Relaxed structures: SnHfO4

In SnHfO4, every Sn atom was replaced by Si, Ti or Zr. Each began in the structure of SnHfO4, and the atoms and the lattice relaxed within its symmetry.

SnHfO4 (Cmmm), relaxed in AM05 (Quantum ESPRESSO):
{"group": "Cmmm", "cell": {"a": 6.798, "b": 6.852, "c": 3.202}, "sites": [["Hf", "2c", 0, 0.5, 0.5], ["O", "4g", 0.1943, 0.5, 0], ["O", "4j", 0, 0.1945, 0.5], ["Sn", "2a", 0, 0, 0]]}

SnHfO4 (Cmmm), relaxed in revTPSS (VASP):
{"group": "Cmmm", "cell": {"a": 6.801, "b": 6.853, "c": 3.208}, "sites": [["Hf", "2c", 0, 0.5, 0.5], ["O", "4g", 0.1944, 0.5, 0], ["O", "4j", 0, 0.1948, 0.5], ["Sn", "2a", 0, 0, 0]]}

SiHfO4 (Cmmm), relaxed in AM05 (Quantum ESPRESSO):
{"group": "Cmmm", "cell": {"a": 6.348, "b": 6.531, "c": 2.954}, "sites": [["Hf", "2c", 0, 0.5, 0.5], ["O", "4g", 0.2209, 0.5, 0], ["O", "4j", 0, 0.1785, 0.5], ["Si", "2a", 0, 0, 0]]}

SiHfO4 (Cmmm), relaxed in revTPSS (VASP):
{"group": "Cmmm", "cell": {"a": 6.351, "b": 6.531, "c": 2.955}, "sites": [["Hf", "2c", 0, 0.5, 0.5], ["O", "4g", 0.2211, 0.5, 0], ["O", "4j", 0, 0.1786, 0.5], ["Si", "2a", 0, 0, 0]]}

TiHfO4 (Cmmm), unstable to distortion according to a learned potential, relaxed in PBEsol (VASP):
{"group": "Cmmm", "cell": {"a": 6.616, "b": 6.665, "c": 3.086}, "sites": [["Hf", "2c", 0, 0.5, 0.5], ["O", "4g", 0.2044, 0.5, 0], ["O", "4j", 0, 0.1877, 0.5], ["Ti", "2a", 0, 0, 0]]}

TiHfO4 (Cmmm), unstable to distortion according to a learned potential, relaxed in AM05 (Quantum ESPRESSO):
{"group": "Cmmm", "cell": {"a": 6.638, "b": 6.692, "c": 3.094}, "sites": [["Hf", "2c", 0, 0.5, 0.5], ["O", "4g", 0.2047, 0.5, 0], ["O", "4j", 0, 0.187, 0.5], ["Ti", "2a", 0, 0, 0]]}

TiHfO4 (Cmmm), unstable to distortion according to a learned potential, relaxed in revTPSS (VASP):
{"group": "Cmmm", "cell": {"a": 6.659, "b": 6.712, "c": 3.109}, "sites": [["Hf", "2c", 0, 0.5, 0.5], ["O", "4g", 0.2036, 0.5, 0], ["O", "4j", 0, 0.1883, 0.5], ["Ti", "2a", 0, 0, 0]]}

ZrHfO4 (Cmmm), relaxed in AM05 (Quantum ESPRESSO):
{"group": "Cmmm", "cell": {"a": 6.854, "b": 6.867, "c": 3.228}, "sites": [["Hf", "2c", 0, 0.5, 0.5], ["O", "4h", 0.1954, 0, 0.5], ["O", "4i", 0, 0.3066, 0], ["Zr", "2a", 0, 0, 0]]}

ZrHfO4 (Cmmm), relaxed in revTPSS (VASP):
{"group": "Cmmm", "cell": {"a": 6.866, "b": 6.882, "c": 3.241}, "sites": [["Hf", "2c", 0, 0.5, 0.5], ["O", "4h", 0.1963, 0, 0.5], ["O", "4i", 0, 0.3071, 0], ["Zr", "2a", 0, 0, 0]]}

TiHfO4 (Cmmm), held on the lattice of SnHfO4, relaxed in PBEsol (VASP):
{"group": "Cmmm", "cell": {"a": 6.774, "b": 6.825, "c": 3.195}, "sites": [["Hf", "2c", 0, 0.5, 0.5], ["O", "4g", 0.2011, 0.5, 0], ["O", "4j", 0, 0.1858, 0.5], ["Ti", "2a", 0, 0, 0]]}

TiHfO4 (Cmmm), held on the lattice of SnHfO4, relaxed in AM05 (Quantum ESPRESSO):
{"group": "Cmmm", "cell": {"a": 6.798, "b": 6.852, "c": 3.202}, "sites": [["Hf", "2c", 0, 0.5, 0.5], ["O", "4g", 0.2014, 0.5, 0], ["O", "4j", 0, 0.1849, 0.5], ["Ti", "2a", 0, 0, 0]]}

TiHfO4 (Cmmm), held on the lattice of SnHfO4, relaxed in revTPSS (VASP):
{"group": "Cmmm", "cell": {"a": 6.801, "b": 6.853, "c": 3.208}, "sites": [["Hf", "2c", 0, 0.5, 0.5], ["O", "4g", 0.2007, 0.5, 0], ["O", "4j", 0, 0.1865, 0.5], ["Ti", "2a", 0, 0, 0]]}
